Trigonal CsKSbH from first principles

This crystal was derived from CsKPH (P3m1) by replacing P by Sb.

Method
The geometry is from HSE06 (VASP, 520 eV cutoff) under symmetry constraints. Single-point runs followed with PBEsol+SOC (GPAW). Values from r2SCAN (VASP) and the machine-learned potential MACE-MPA-0 follow a separate relaxation.

Computing times, on virtual CPUs of a shared Intel Xeon server
Method | k-points | One run
HSE06 (VASP) | 3×3×3 | not given
r2SCAN (VASP) | 6×6×7 | not given
PBEsol+SOC (GPAW) | 6×6×7 | 3.2 min on 2 CPUs
rSCAN (GPAW) | 6×6×7 | 3.5 min on 2 CPUs
B1WC (VASP) | 3×3×3 | not given
MACE-MPA-0 | n/a | under 1 s on 1 CPU
One run is the wall time to compute the 4-atom cell from scratch, at fixed geometry with those k-points, plus any analysis of its bands, orbitals and charges, which differs between methods. Semilocal runs correct the energies, forces and stresses of HSE06 (VASP) and B1WC (VASP) for a coarse k-mesh, and a single run's time leaves them out.

The HSE06 k-mesh is coarse, which can put its gap about 0.05 eV off.

Structure
The crystal is trigonal (P3m1). Its primitive cell in extended XYZ format, in Å:
4
Lattice="6.0152 0 0 -3.0076 5.2093 0 0 0 5.0536" pbc="T T T"
H 3.008 1.736 4.064
Sb 3.008 1.736 2.311
K 0 3.473 2.743
Cs 0 0 0.102

Properties
Band gap (eV): HSE06 gives 1.57, r2SCAN gives 1.31, PBEsol+SOC gives 0.70
Formation energy (eV/atom): HSE06 gives −0.325, r2SCAN gives −0.393, MACE-MPA-0 gives −0.306
Volume per atom (Å³): HSE06 gives 39.59, r2SCAN gives 38.62, MACE-MPA-0 gives 37.81
Bulk modulus (GPa): MACE-MPA-0 gives 13
Harmonic-mean electron mass (m_e): r2SCAN gives 0.330
Shear modulus (GPa): MACE-MPA-0 gives 6
Debye temperature from elasticity (K): MACE-MPA-0 gives 138
Highest TO phonon at Γ (cm⁻¹): HSE06 gives 1723, r2SCAN gives 1702, MACE-MPA-0 gives 1607

In HSE06 the gap is indirect. Local-orbital LDA in the program SIESTA disagrees on the volume per atom, giving 32.60 Å³.

Stability
At 0 K, HSE06 finds no imaginary vibration at the zone centre, though PBEsol in the program Quantum ESPRESSO finds almost no stiffness against one strain.